Relaxed structures: Ca4Ag3Bi8

One point defect at a time was put into Ca4Ag3Bi8: Bi-on-Ag antisite (site 2 of 3); Bi vacancy (site 1 of 4). The perfect cell has 30 atoms. Its lattice was held, and the atoms relaxed.

Ca4Ag3Bi8 (P-4m2), relaxed in r2SCAN:
{"group": "P-4m2", "cell": {"a": 4.66, "c": 19.659}, "sites": [["Ag", "1a", 0, 0, 0], ["Ag", "1b", 0.5, 0.5, 0], ["Ag", "1c", 0.5, 0.5, 0.5], ["Bi", "2e", 0, 0, 0.2583], ["Bi", "2f", 0.5, 0.5, 0.2546], ["Bi", "2g", 0, 0.5, 0.4174], ["Bi", "2g", 0, 0.5, 0.9072], ["Ca", "2g", 0, 0.5, 0.1233], ["Ca", "2g", 0, 0.5, 0.6117]]}

A neutral Bi-on-Ag antisite (site 2 of 3) in Ca4Ag3Bi8 (P-4m2), 30-atom cell, relaxed in PBEsol (doubtful: the result may have an error that comes from the set-up or the analysis):
{"group": "I-42m", "cell": {"a": 6.556, "c": 38.087}, "sites": [["Ag", "2b", 0, 0, 0.5], ["Ag", "4c", 0, 0.5, 0], ["Ag", "4e", 0, 0, 0.2505], ["Bi", "2a", 0, 0, 0], ["Bi", "4e", 0, 0, 0.1302], ["Bi", "4e", 0, 0, 0.3729], ["Bi", "8h", 0, 0.5, 0.1312], ["Bi", "8i", 0.2318, 0.2318, 0.4463], ["Bi", "8i", 0.2487, 0.2487, 0.2077], ["Ca", "8i", 0.2391, 0.2391, 0.0633], ["Ca", "8i", 0.2496, 0.2496, 0.8037]]}

A neutral Bi-on-Ag antisite (site 2 of 3) in Ca4Ag3Bi8 (P-4m2), 30-atom cell, relaxed in r2SCAN (doubtful: the result may have an error that comes from the set-up or the analysis):
{"group": "I-42m", "cell": {"a": 6.59, "c": 39.319}, "sites": [["Ag", "2b", 0, 0, 0.5], ["Ag", "4c", 0, 0.5, 0], ["Ag", "4e", 0, 0, 0.2504], ["Bi", "2a", 0, 0, 0], ["Bi", "4e", 0, 0, 0.1302], ["Bi", "4e", 0, 0, 0.3745], ["Bi", "8h", 0, 0.5, 0.132], ["Bi", "8i", 0.2317, 0.2317, 0.4477], ["Bi", "8i", 0.2489, 0.2489, 0.2092], ["Ca", "8i", 0.2366, 0.2366, 0.0647], ["Ca", "8i", 0.2494, 0.2494, 0.8044]]}

A neutral Bi vacancy (site 1 of 4) in Ca4Ag3Bi8 (P-4m2), 30-atom cell, relaxed in PBEsol:
29
Lattice="4.6359 4.6359 0 -4.6359 4.6359 0 0 -4.6359 19.0434" pbc="T T T"
Ag -0.006 0.117 0.035
Ag -2.209 2.305 0.02
Ag 2.205 2.308 0.021
Ag -0.002 4.544 0.048
Bi -2.312 4.65 1.931
Bi 2.302 4.65 1.935
Ca -0.005 6.986 2.131
Ca -0.005 2.265 2.351
Bi -2.907 2.157 4.885
Bi 2.877 2.158 4.878
Bi -0.03 3.997 5.064
Ca -2.243 4.748 7.462
Ca 2.155 4.75 7.483
Bi -0.041 2.24 7.795
Bi -0.041 7.279 7.792
Ag -2.323 2.435 9.507
Ag 2.249 2.422 9.505
Bi -2.163 0.105 11.154
Bi 2.098 0.106 11.168
Ca -0.031 -2.377 11.59
Ca -0.03 2.54 11.594
Bi 0.036 -0.06 14.189
Bi -2.295 2.274 14.168
Bi 2.288 2.333 14.171
Bi -0.023 4.639 14.154
Ca -2.345 0.022 16.77
Ca 2.34 0.023 16.769
Bi -0.002 -2.267 17.113
Bi -0.003 2.338 17.356
